Relaxed structures: TiMo3C2Si2

The amount of Fe in TiMo3C2Si2 was varied, by putting it in place of one Mo atom (site 2 of 3) in cells of 32 and 16 atoms. In each cell the atoms and the lattice relaxed.

TiMo3C2Si2 (P3m1), relaxed in PBEsol:
{"group": "P3m1", "cell": {"a": 3.072, "c": 12.28}, "sites": [["C", "1b", "1/3", "2/3", 0.5], ["C", "1b", "1/3", "2/3", 0.9998], ["Mo", "1a", 0, 0, 0.0944], ["Mo", "1c", "2/3", "1/3", 0.5942], ["Mo", "1c", "2/3", "1/3", 0.9069], ["Si", "1a", 0, 0, 0.7498], ["Si", "1c", "2/3", "1/3", 0.2475], ["Ti", "1a", 0, 0, 0.4074]]}

Fe substituting for Mo (site 2 of 3) in TiMo3C2Si2 (P3m1), 8.33% Fe, spin-polarized, relaxed in PBEsol:
{"group": "P3m1", "cell": {"a": 6.152, "c": 12.093}, "sites": [["C", "1b", "1/3", "2/3", 0.5029], ["C", "1b", "1/3", "2/3", 0.9965], ["C", "3d", 0.322, 0.161, 0.9925], ["C", "3d", 0.3376, 0.1688, 0.5016], ["Fe", "1a", 0, 0, 0.9167], ["Mo", "1a", 0, 0, 0.5918], ["Mo", "1c", "2/3", "1/3", 0.0905], ["Mo", "3d", 0.0018, 0.5009, 0.5994], ["Mo", "3d", 0.1662, 0.3323, 0.092], ["Mo", "3d", 0.502, 0.0039, 0.9051], ["Si", "1a", 0, 0, 0.2466], ["Si", "1c", "2/3", "1/3", 0.7516], ["Si", "3d", 0.1496, 0.2991, 0.7544], ["Si", "3d", 0.5005, 0.0009, 0.2457], ["Ti", "1c", "2/3", "1/3", 0.4081], ["Ti", "3d", 0.1675, 0.335, 0.4077]]}

Fe substituting for Mo (site 2 of 3) in TiMo3C2Si2 (P3m1), 16.7% Fe, relaxed in PBEsol:
16
Lattice="1.5251 -2.6416 0 -3.0502 0 0 0 0 -24.1773" pbc="T T T"
Mo 0 -1.761 -23.053
Si 0 0 -21.107
Mo 0 -1.761 -19.18
C -1.525 -0.881 -18.015
Ti 0 0 -16.872
Si 0 -1.761 -14.903
Mo 0 0 -13.051
C -1.525 -0.881 -11.762
Fe 0 -1.761 -11.077
Si 0 0 -9.309
Mo 0 -1.761 -7.384
C -1.525 -0.881 -6.218
Ti 0 0 -5.069
Si 0 -1.761 -3.097
Mo 0 0 -1.203
C -1.525 -0.881 -0.031
